Relaxed structures: HgZnO2

In HgZnO2, one Hg atom in 8 was replaced by Ag or In. All runs used one cell of 32 atoms, in which the atoms and the lattice relaxed.

HgZnO2 (I-42d), relaxed in BEEF-vdW (VASP):
{"group": "I-42d", "cell": {"a": 5.097, "c": 9.509}, "sites": [["Hg", "4a", 0, 0, 0], ["O", "8d", 0.1953, 0.25, 0.625], ["Zn", "4b", 0, 0, 0.5]]}

Ag substituting for Hg in HgZnO2 (I-42d), 1 in 8, spin-polarized, relaxed in r2SCAN (VASP):
{"group": "I-4", "cell": {"a": 7.134, "c": 18.017}, "sites": [["Ag", "2b", 0, 0, 0.5], ["Hg", "2a", 0, 0, 0], ["Hg", "2c", 0, 0.5, 0.25], ["Hg", "2d", 0, 0.5, 0.75], ["Hg", "8g", 0.2387, 0.7562, 0.6219], ["O", "8g", 0.0229, 0.7743, 0.8149], ["O", "8g", 0.0231, 0.2753, 0.0645], ["O", "8g", 0.029, 0.7792, 0.3115], ["O", "8g", 0.0322, 0.2753, 0.5577], ["Zn", "4e", 0, 0, 0.2469], ["Zn", "4f", 0, 0.5, 0.0026], ["Zn", "8g", 0.2489, 0.2503, 0.6243]]}

Ag substituting for Hg in HgZnO2 (I-42d), 1 in 8, spin-polarized, relaxed in PBEsol (VASP):
{"group": "I-4", "cell": {"a": 7.09, "c": 18.084}, "sites": [["Ag", "2b", 0, 0, 0.5], ["Hg", "2a", 0, 0, 0], ["Hg", "2c", 0, 0.5, 0.25], ["Hg", "2d", 0, 0.5, 0.75], ["Hg", "8g", 0.2383, 0.7562, 0.6216], ["O", "8g", 0.0219, 0.7737, 0.8149], ["O", "8g", 0.0224, 0.2748, 0.0644], ["O", "8g", 0.0282, 0.7785, 0.3115], ["O", "8g", 0.032, 0.2741, 0.5577], ["Zn", "4e", 0, 0, 0.247], ["Zn", "4f", 0, 0.5, 0.0023], ["Zn", "8g", 0.249, 0.2503, 0.6243]]}

Ag substituting for Hg in HgZnO2 (I-42d), 1 in 8, spin-polarized, relaxed in BEEF-vdW (VASP):
{"group": "I-4", "cell": {"a": 7.234, "c": 18.7}, "sites": [["Ag", "2b", 0, 0, 0.5], ["Hg", "2a", 0, 0, 0], ["Hg", "2c", 0, 0.5, 0.25], ["Hg", "2d", 0, 0.5, 0.75], ["Hg", "8g", 0.2414, 0.7548, 0.6224], ["O", "8g", 0.0244, 0.7754, 0.8143], ["O", "8g", 0.0245, 0.2763, 0.0638], ["O", "8g", 0.0289, 0.7789, 0.3119], ["O", "8g", 0.0311, 0.2765, 0.559], ["Zn", "4e", 0, 0, 0.2478], ["Zn", "4f", 0, 0.5, 0.0016], ["Zn", "8g", 0.2492, 0.2502, 0.6241]]}

In substituting for Hg in HgZnO2 (I-42d), 1 in 8, relaxed in r2SCAN (VASP):
{"group": "I-4", "cell": {"a": 7.037, "c": 18.682}, "sites": [["Hg", "2a", 0, 0, 0], ["Hg", "2c", 0, 0.5, 0.25], ["Hg", "2d", 0, 0.5, 0.75], ["Hg", "8g", 0.2421, 0.7483, 0.1298], ["In", "2b", 0, 0, 0.5], ["O", "8g", 0.0238, 0.2563, 0.5569], ["O", "8g", 0.0273, 0.2789, 0.061], ["O", "8g", 0.0299, 0.7808, 0.3122], ["O", "8g", 0.0308, 0.7757, 0.8151], ["Zn", "4e", 0, 0, 0.2478], ["Zn", "4f", 0, 0.5, 0.5016], ["Zn", "8g", 0.2468, 0.7513, 0.3774]]}

In substituting for Hg in HgZnO2 (I-42d), 1 in 8, relaxed in PBEsol (VASP):
{"group": "I-4", "cell": {"a": 7.002, "c": 18.734}, "sites": [["Hg", "2a", 0, 0, 0], ["Hg", "2c", 0, 0.5, 0.25], ["Hg", "2d", 0, 0.5, 0.75], ["Hg", "8g", 0.242, 0.7482, 0.1294], ["In", "2b", 0, 0, 0.5], ["O", "8g", 0.023, 0.2569, 0.5574], ["O", "8g", 0.0271, 0.2781, 0.0611], ["O", "8g", 0.0293, 0.7799, 0.3122], ["O", "8g", 0.0296, 0.775, 0.8149], ["Zn", "4e", 0, 0, 0.2481], ["Zn", "4f", 0, 0.5, 0.5013], ["Zn", "8g", 0.2474, 0.7515, 0.377]]}

In substituting for Hg in HgZnO2 (I-42d), 1 in 8, relaxed in BEEF-vdW (VASP):
{"group": "I-4", "cell": {"a": 7.157, "c": 19.213}, "sites": [["Hg", "2a", 0, 0, 0], ["Hg", "2c", 0, 0.5, 0.25], ["Hg", "2d", 0, 0.5, 0.75], ["Hg", "8g", 0.2431, 0.7491, 0.1287], ["In", "2b", 0, 0, 0.5], ["O", "8g", 0.0251, 0.2561, 0.5565], ["O", "8g", 0.0282, 0.2784, 0.0614], ["O", "8g", 0.0292, 0.7804, 0.3124], ["O", "8g", 0.0302, 0.7761, 0.8147], ["Zn", "4e", 0, 0, 0.2486], ["Zn", "4f", 0, 0.5, 0.5003], ["Zn", "8g", 0.2474, 0.7513, 0.3767]]}
